Relaxed structures: Hf2CSn

The amount of N in Hf2CSn was varied, by putting it in place of one C atom in cells of 32 and 16 atoms. In each cell the atoms and the lattice relaxed.

N substituting for C in Hf2CSn (P63/mmc), 12.5% N, relaxed in r2SCAN (VASP):
{"group": "P-3m1", "cell": {"a": 6.641, "c": 14.37}, "sites": [["C", "1b", 0, 0, 0.5], ["C", "3e", 0, 0.5, 0], ["C", "3f", 0, 0.5, 0.5], ["Hf", "2d", "1/3", "2/3", 0.5854], ["Hf", "2d", "1/3", "2/3", 0.9147], ["Hf", "6i", 0.1667, 0.3334, 0.4148], ["Hf", "6i", 0.1668, 0.3335, 0.0847], ["N", "1a", 0, 0, 0], ["Sn", "2d", "1/3", "2/3", 0.2492], ["Sn", "6i", 0.1663, 0.3326, 0.7502]]}

N substituting for C in Hf2CSn (P63/mmc), 12.5% N, relaxed in PBEsol (VASP):
{"group": "P-3m1", "cell": {"a": 6.584, "c": 14.339}, "sites": [["C", "1b", 0, 0, 0.5], ["C", "3e", 0, 0.5, 0], ["C", "3f", 0, 0.5, 0.5], ["Hf", "2d", "1/3", "2/3", 0.5856], ["Hf", "2d", "1/3", "2/3", 0.9144], ["Hf", "6i", 0.1666, 0.3331, 0.0849], ["Hf", "6i", 0.1667, 0.3334, 0.4146], ["N", "1a", 0, 0, 0], ["Sn", "2d", "1/3", "2/3", 0.2492], ["Sn", "6i", 0.1664, 0.3328, 0.7502]]}

N substituting for C in Hf2CSn (P63/mmc), 25% N, relaxed in r2SCAN (VASP):
16
Lattice="3.3105 0 0 -1.6553 2.867 0 0 0 28.7783" pbc="T T T"
N 0 0 0
Hf 0 1.911 1.218
Sn 1.655 0.956 3.568
Hf 0 1.911 5.944
C 0 0 7.176
Hf 1.655 0.956 8.398
Sn 0 1.911 10.78
Hf 1.655 0.956 13.163
C 0 0 14.389
Hf 0 1.911 15.615
Sn 1.655 0.956 17.998
Hf 0 1.911 20.38
C 0 0 21.603
Hf 1.655 0.956 22.834
Sn 0 1.911 25.21
Hf 1.655 0.956 27.56

N substituting for C in Hf2CSn (P63/mmc), 25% N, relaxed in PBEsol (VASP):
16
Lattice="3.2856 0 0 -1.6428 2.8454 0 0 0 28.6724" pbc="T T T"
N 0 0 0
Hf 0 1.897 1.212
Sn 1.643 0.948 3.555
Hf 0 1.897 5.919
C 0 0 7.146
Hf 1.643 0.948 8.368
Sn 0 1.897 10.74
Hf 1.643 0.948 13.113
C 0 0 14.336
Hf 0 1.897 15.56
Sn 1.643 0.948 17.933
Hf 0 1.897 20.305
C 0 0 21.526
Hf 1.643 0.948 22.754
Sn 0 1.897 25.118
Hf 1.643 0.948 27.461
